Relaxed structures: Lu2Pt2O7

Biaxial strain was applied to Lu2Pt2O7 in the (111) plane. Positive strain is tensile. The atoms and the rest of the lattice relaxed, so that the only stress is the imposed one.

Lu2Pt2O7 (Fd-3m), -1.2% biaxial strain in the (111) plane, relaxed in r2SCAN (VASP):
{"group": "R-3m", "cell": {"a": 7.062, "c": 17.678}, "sites": [["Lu", "3b", 0, 0, 0.5], ["Lu", "9e", 0, 0.5, 0], ["O", "6c", 0, 0, 0.3758], ["O", "18h", 0.042, 0.521, 0.8654], ["O", "18h", 0.043, 0.5215, 0.6134], ["Pt", "3a", 0, 0, 0], ["Pt", "9d", 0, 0.5, 0.5]]}

Lu2Pt2O7 (Fd-3m), -1.2% biaxial strain in the (111) plane, relaxed in PBEsol (VASP):
{"group": "R-3m", "cell": {"a": 7.03, "c": 17.604}, "sites": [["Lu", "3b", 0, 0, 0.5], ["Lu", "9e", 0, 0.5, 0], ["O", "6c", 0, 0, 0.3758], ["O", "18h", 0.0417, 0.5208, 0.8656], ["O", "18h", 0.0428, 0.5214, 0.6135], ["Pt", "3a", 0, 0, 0], ["Pt", "9d", 0, 0.5, 0.5]]}

Lu2Pt2O7 (Fd-3m), -2.4% biaxial strain in the (111) plane, relaxed in r2SCAN (VASP):
{"group": "R-3m", "cell": {"a": 6.976, "c": 17.857}, "sites": [["Lu", "3a", 0, 0, 0], ["Lu", "9d", 0, 0.5, 0.5], ["O", "6c", 0, 0, 0.1234], ["O", "18h", 0.041, 0.5205, 0.3667], ["O", "18h", 0.0433, 0.5216, 0.1126], ["Pt", "3b", 0, 0, 0.5], ["Pt", "9e", 0, 0.5, 0]]}

Lu2Pt2O7 (Fd-3m), -2.4% biaxial strain in the (111) plane, relaxed in PBEsol (VASP):
{"group": "R-3m", "cell": {"a": 6.945, "c": 17.784}, "sites": [["Lu", "3b", 0, 0, 0.5], ["Lu", "9e", 0, 0.5, 0], ["O", "6c", 0, 0, 0.3766], ["O", "18h", 0.0407, 0.5204, 0.8669], ["O", "18h", 0.043, 0.5215, 0.6126], ["Pt", "3a", 0, 0, 0], ["Pt", "9d", 0, 0.5, 0.5]]}

Lu2Pt2O7 (Fd-3m), -3.6% biaxial strain in the (111) plane, relaxed in r2SCAN (VASP):
{"group": "R-3m", "cell": {"a": 6.89, "c": 18.043}, "sites": [["Lu", "3a", 0, 0, 0], ["Lu", "9d", 0, 0.5, 0.5], ["O", "6c", 0, 0, 0.1226], ["O", "18h", 0.04, 0.52, 0.3679], ["O", "18h", 0.0436, 0.5218, 0.1118], ["Pt", "3b", 0, 0, 0.5], ["Pt", "9e", 0, 0.5, 0]]}

Lu2Pt2O7 (Fd-3m), -3.6% biaxial strain in the (111) plane, relaxed in PBEsol (VASP):
{"group": "R-3m", "cell": {"a": 6.86, "c": 17.973}, "sites": [["Lu", "3a", 0, 0, 0], ["Lu", "9d", 0, 0.5, 0.5], ["O", "6c", 0, 0, 0.1225], ["O", "18h", 0.0398, 0.5199, 0.3682], ["O", "18h", 0.0433, 0.5217, 0.1117], ["Pt", "3b", 0, 0, 0.5], ["Pt", "9e", 0, 0.5, 0]]}

Lu2Pt2O7 (Fd-3m), -3.6% biaxial strain in the (111) plane, other dimensions held, relaxed in r2SCAN (VASP):
{"group": "R-3m", "cell": {"a": 6.89, "c": 17.508}, "sites": [["Lu", "3a", 0, 0, 0], ["Lu", "9d", 0, 0.5, 0.5], ["O", "6c", 0, 0, 0.1235], ["O", "18h", 0.0398, 0.5199, 0.367], ["O", "18h", 0.0418, 0.5209, 0.1131], ["Pt", "3b", 0, 0, 0.5], ["Pt", "9e", 0, 0.5, 0]]}

Lu2Pt2O7 (Fd-3m), -3.6% biaxial strain in the (111) plane, other dimensions held, relaxed in PBEsol (VASP):
{"group": "R-3m", "cell": {"a": 6.86, "c": 17.43}, "sites": [["Lu", "3a", 0, 0, 0], ["Lu", "9d", 0, 0.5, 0.5], ["O", "6c", 0, 0, 0.1234], ["O", "18h", 0.0395, 0.5197, 0.3672], ["O", "18h", 0.0414, 0.5207, 0.1132], ["Pt", "3b", 0, 0, 0.5], ["Pt", "9e", 0, 0.5, 0]]}
